Relaxed structures: Ti3MoSi4

In Ti3MoSi4, one Mo atom in 4 was replaced by Ta, W or Re. All runs used one cell of 32 atoms, in which the atoms and the lattice relaxed.

Ti3MoSi4 (Pmmm), relaxed in r2SCAN:
{"group": "Pmmm", "cell": {"a": 3.506, "b": 4.371, "c": 7.516}, "sites": [["Mo", "1a", 0, 0, 0], ["Si", "2r", 0, 0.5, 0.249], ["Si", "2s", 0.5, 0, 0.2514], ["Ti", "1c", 0, 0, 0.5], ["Ti", "1f", 0.5, 0.5, 0], ["Ti", "1h", 0.5, 0.5, 0.5]]}

Ti3MoSi4 (Pmmm), relaxed in PBEsol:
{"group": "Pmmm", "cell": {"a": 3.478, "b": 4.331, "c": 7.518}, "sites": [["Mo", "1a", 0, 0, 0], ["Si", "2r", 0, 0.5, 0.2492], ["Si", "2s", 0.5, 0, 0.2516], ["Ti", "1c", 0, 0, 0.5], ["Ti", "1f", 0.5, 0.5, 0], ["Ti", "1h", 0.5, 0.5, 0.5]]}

Ti3MoSi4 (Pmmm), relaxed in HSE06:
{"group": "Pmmm", "cell": {"a": 3.488, "b": 4.421, "c": 7.453}, "sites": [["Mo", "1a", 0, 0, 0], ["Si", "2r", 0, 0.5, 0.2482], ["Si", "2s", 0.5, 0, 0.2517], ["Ti", "1c", 0, 0, 0.5], ["Ti", "1f", 0.5, 0.5, 0], ["Ti", "1h", 0.5, 0.5, 0.5]]}

Ta substituting for Mo in Ti3MoSi4 (Pmmm), 1 in 4, relaxed in r2SCAN:
{"group": "Fmmm", "cell": {"a": 8.75, "b": 14.105, "c": 15.033}, "sites": [["Mo", "4a", 0, 0, 0], ["Mo", "8h", 0, 0.2481, 0], ["Si", "16j", 0.25, 0.25, 0.125], ["Si", "16m", 0, 0.124, 0.1263], ["Si", "16m", 0, 0.1278, 0.3743], ["Si", "16n", 0.2446, 0, 0.1243], ["Ta", "4b", 0, 0, 0.5], ["Ti", "8c", 0, 0.25, 0.25], ["Ti", "8i", 0, 0, 0.2534], ["Ti", "16k", 0.25, 0.1249, 0.25], ["Ti", "16o", 0.2495, 0.1258, 0]]}

Ta substituting for Mo in Ti3MoSi4 (Pmmm), 1 in 4, relaxed in PBEsol:
{"group": "Fmmm", "cell": {"a": 8.669, "b": 13.99, "c": 15.034}, "sites": [["Mo", "4a", 0, 0, 0], ["Mo", "8h", 0, 0.2484, 0], ["Si", "16j", 0.25, 0.25, 0.1251], ["Si", "16m", 0, 0.1242, 0.1263], ["Si", "16m", 0, 0.1276, 0.3741], ["Si", "16n", 0.2461, 0, 0.1244], ["Ta", "4b", 0, 0, 0.5], ["Ti", "8c", 0, 0.25, 0.25], ["Ti", "8i", 0, 0, 0.2529], ["Ti", "16k", 0.25, 0.1249, 0.25], ["Ti", "16o", 0.2493, 0.1259, 0]]}

Ta substituting for Mo in Ti3MoSi4 (Pmmm), 1 in 4, relaxed in HSE06:
{"group": "Fmmm", "cell": {"a": 8.845, "b": 14.042, "c": 14.913}, "sites": [["Mo", "4a", 0, 0, 0], ["Mo", "8h", 0, 0.2482, 0], ["Si", "16j", 0.25, 0.25, 0.1247], ["Si", "16m", 0, 0.1243, 0.1261], ["Si", "16m", 0, 0.1277, 0.3737], ["Si", "16n", 0.2449, 0, 0.1239], ["Ta", "4b", 0, 0, 0.5], ["Ti", "8c", 0, 0.25, 0.25], ["Ti", "8i", 0, 0, 0.2526], ["Ti", "16k", 0.25, 0.1249, 0.25], ["Ti", "16o", 0.2496, 0.1259, 0]]}

W substituting for Mo in Ti3MoSi4 (Pmmm), 1 in 4, relaxed in r2SCAN:
{"group": "Fmmm", "cell": {"a": 8.759, "b": 14.013, "c": 15.025}, "sites": [["Mo", "4a", 0, 0, 0], ["Mo", "8h", 0, 0.2494, 0], ["Si", "16j", 0.25, 0.25, 0.1245], ["Si", "16m", 0, 0.1248, 0.1257], ["Si", "16m", 0, 0.1251, 0.3743], ["Si", "16n", 0.2491, 0, 0.1245], ["Ti", "8c", 0, 0.25, 0.25], ["Ti", "8i", 0, 0, 0.2501], ["Ti", "16k", 0.25, 0.1249, 0.25], ["Ti", "16o", 0.2492, 0.1249, 0.5], ["W", "4b", 0, 0, 0.5]]}

W substituting for Mo in Ti3MoSi4 (Pmmm), 1 in 4, relaxed in PBEsol:
{"group": "Fmmm", "cell": {"a": 8.681, "b": 13.903, "c": 15.025}, "sites": [["Mo", "4a", 0, 0, 0], ["Mo", "8h", 0, 0.2495, 0], ["Si", "16j", 0.25, 0.25, 0.1246], ["Si", "16m", 0, 0.1249, 0.1258], ["Si", "16m", 0, 0.1252, 0.3742], ["Si", "16n", 0.2492, 0, 0.1246], ["Ti", "8c", 0, 0.25, 0.25], ["Ti", "8i", 0, 0, 0.2501], ["Ti", "16k", 0.25, 0.1249, 0.25], ["Ti", "16o", 0.2493, 0.1249, 0.5], ["W", "4b", 0, 0, 0.5]]}

W substituting for Mo in Ti3MoSi4 (Pmmm), 1 in 4, relaxed in HSE06:
{"group": "Fmmm", "cell": {"a": 8.851, "b": 13.944, "c": 14.91}, "sites": [["Mo", "4a", 0, 0, 0], ["Mo", "8h", 0, 0.2496, 0], ["Si", "16j", 0.25, 0.25, 0.1242], ["Si", "16m", 0, 0.1248, 0.1258], ["Si", "16m", 0, 0.1252, 0.374], ["Si", "16n", 0.2489, 0, 0.1241], ["Ti", "8c", 0, 0.25, 0.25], ["Ti", "8i", 0, 0, 0.2501], ["Ti", "16k", 0.25, 0.1249, 0.25], ["Ti", "16o", 0.2493, 0.1249, 0.5], ["W", "4b", 0, 0, 0.5]]}

Re substituting for Mo in Ti3MoSi4 (Pmmm), 1 in 4, relaxed in r2SCAN:
{"group": "Fmm2", "cell": {"a": 13.969, "b": 15.02, "c": 8.756}, "sites": [["Mo", "4a", 0, 0, 0.5259], ["Mo", "8d", 0.2488, 0, 0.0256], ["Re", "4a", 0, 0, 0.0258], ["Si", "8c", 0, 0.1245, 0.7756], ["Si", "8c", 0, 0.1246, 0.2756], ["Si", "16e", 0.1225, 0.1258, 0.0257], ["Si", "16e", 0.126, 0.1253, 0.5259], ["Si", "16e", 0.25, 0.1243, 0.7754], ["Ti", "8b", 0.25, 0.25, 0.0256], ["Ti", "8c", 0, 0.2471, 0.5257], ["Ti", "8d", 0.1245, 0, 0.2749], ["Ti", "8d", 0.1245, 0, 0.7766], ["Ti", "16e", 0.1247, 0.25, 0.2757]]}

Re substituting for Mo in Ti3MoSi4 (Pmmm), 1 in 4, relaxed in PBEsol:
{"group": "Fmm2", "cell": {"a": 13.862, "b": 15.035, "c": 8.671}, "sites": [["Mo", "4a", 0, 0, 0.5258], ["Mo", "8d", 0.2493, 0, 0.0257], ["Re", "4a", 0, 0, 0.0256], ["Si", "8c", 0, 0.1247, 0.7749], ["Si", "8c", 0, 0.1247, 0.2764], ["Si", "16e", 0.1226, 0.1259, 0.0257], ["Si", "16e", 0.126, 0.1253, 0.5256], ["Si", "16e", 0.25, 0.1244, 0.2757], ["Ti", "8b", 0.25, 0.25, 0.0256], ["Ti", "8c", 0, 0.2472, 0.5256], ["Ti", "8d", 0.1244, 0, 0.2746], ["Ti", "8d", 0.1244, 0, 0.7768], ["Ti", "16e", 0.1246, 0.25, 0.7756]]}
